Relaxed structures: In5BN6

In In5BN6, one In atom in 15 (site 2 of 2) was replaced by Cd or Sn. All runs used one cell of 36 atoms, in which the atoms and the lattice relaxed.

Cd substituting for In (site 2 of 2) in In5BN6 (P31m), 1 in 15, relaxed in LDA (VASP):
{"group": "R3", "cell": {"a": 10.04, "c": 16.153}, "sites": [["B", "9b", 0.0007, 0.3317, 0.9999], ["Cd", "3a", 0, 0, 0.6671], ["In", "3a", 0, 0, 0.0011], ["In", "3a", 0, 0, 0.3357], ["In", "9b", 0.0037, 0.6671, 0.3337], ["In", "9b", 0.1026, 0.2304, 0.4998], ["In", "9b", 0.1032, 0.2294, 0.8316], ["In", "9b", 0.1034, 0.2299, 0.1661], ["N", "3a", 0, 0, 0.2032], ["N", "3a", 0, 0, 0.5303], ["N", "3a", 0, 0, 0.8696], ["N", "9b", 0.0002, 0.3349, 0.5692], ["N", "9b", 0.0003, 0.667, 0.5354], ["N", "9b", 0.0793, 0.5041, 0.3679], ["N", "9b", 0.0874, 0.5086, 0.0337], ["N", "9b", 0.0877, 0.513, 0.7004]]}

Sn substituting for In (site 2 of 2) in In5BN6 (P31m), 1 in 15, relaxed in LDA (VASP):
{"group": "R3", "cell": {"a": 10.046, "c": 16.19}, "sites": [["B", "9b", 0.0007, 0.3318, 0.9987], ["In", "3a", 0, 0, 0.667], ["In", "3a", 0, 0, 0.9993], ["In", "9b", 0.003, 0.6686, 0.6672], ["In", "9b", 0.1031, 0.5397, 0.8326], ["In", "9b", 0.1031, 0.5402, 0.167], ["In", "9b", 0.1034, 0.2299, 0.8322], ["N", "3a", 0, 0, 0.2068], ["N", "3a", 0, 0, 0.5354], ["N", "3a", 0, 0, 0.8681], ["N", "9b", 0.0005, 0.6668, 0.8689], ["N", "9b", 0.001, 0.3334, 0.9022], ["N", "9b", 0.0848, 0.2449, 0.7002], ["N", "9b", 0.0861, 0.2407, 0.3667], ["N", "9b", 0.0875, 0.2444, 0.0339], ["Sn", "3a", 0, 0, 0.3348]]}
